Relaxed structures: Sc5Al2N7

A uniaxial stress strained Sc5Al2N7 along [0001]. Positive strain is tensile. Indices refer to the conventional cell of the ordered crystal (R-3m). On the cubic axes of the simpler crystal in which Al and Sc aren't told apart, [0001] is of the type <111>. The atoms and the rest of the lattice relaxed, so that the only stress is the imposed one.

Sc5Al2N7 (R-3m), -2% uniaxial strain along [0001], relaxed in PBE (VASP):
{"group": "R-3m", "cell": {"a": 3.13, "c": 52.089}, "sites": [["Al", "6c", 0, 0, 0.4291], ["N", "3b", 0, 0, 0.5], ["N", "6c", 0, 0, 0.0744], ["N", "6c", 0, 0, 0.2163], ["N", "6c", 0, 0, 0.3582], ["Sc", "3a", 0, 0, 0], ["Sc", "6c", 0, 0, 0.1418], ["Sc", "6c", 0, 0, 0.2836]]}

Sc5Al2N7 (R-3m), -1% uniaxial strain along [0001], relaxed in PBE (VASP):
{"group": "R-3m", "cell": {"a": 3.124, "c": 52.621}, "sites": [["Al", "6c", 0, 0, 0.4291], ["N", "3b", 0, 0, 0.5], ["N", "6c", 0, 0, 0.0744], ["N", "6c", 0, 0, 0.2163], ["N", "6c", 0, 0, 0.3581], ["Sc", "3a", 0, 0, 0], ["Sc", "6c", 0, 0, 0.1418], ["Sc", "6c", 0, 0, 0.2837]]}

Sc5Al2N7 (R-3m), +1% uniaxial strain along [0001], relaxed in PBE (VASP):
{"group": "R-3m", "cell": {"a": 3.114, "c": 53.684}, "sites": [["Al", "6c", 0, 0, 0.4291], ["N", "3b", 0, 0, 0.5], ["N", "6c", 0, 0, 0.0744], ["N", "6c", 0, 0, 0.2163], ["N", "6c", 0, 0, 0.3581], ["Sc", "3a", 0, 0, 0], ["Sc", "6c", 0, 0, 0.1418], ["Sc", "6c", 0, 0, 0.2837]]}

Sc5Al2N7 (R-3m), +2% uniaxial strain along [0001], relaxed in PBE (VASP):
{"group": "R-3m", "cell": {"a": 3.109, "c": 54.215}, "sites": [["Al", "6c", 0, 0, 0.4291], ["N", "3b", 0, 0, 0.5], ["N", "6c", 0, 0, 0.0744], ["N", "6c", 0, 0, 0.2163], ["N", "6c", 0, 0, 0.3581], ["Sc", "3a", 0, 0, 0], ["Sc", "6c", 0, 0, 0.1418], ["Sc", "6c", 0, 0, 0.2837]]}

Sc5Al2N7 (R-3m), +2% uniaxial strain along [0001], other dimensions held, relaxed in PBE (VASP):
{"group": "R-3m", "cell": {"a": 3.119, "c": 54.215}, "sites": [["Al", "6c", 0, 0, 0.4291], ["N", "3b", 0, 0, 0.5], ["N", "6c", 0, 0, 0.0744], ["N", "6c", 0, 0, 0.2163], ["N", "6c", 0, 0, 0.3581], ["Sc", "3a", 0, 0, 0], ["Sc", "6c", 0, 0, 0.1418], ["Sc", "6c", 0, 0, 0.2837]]}
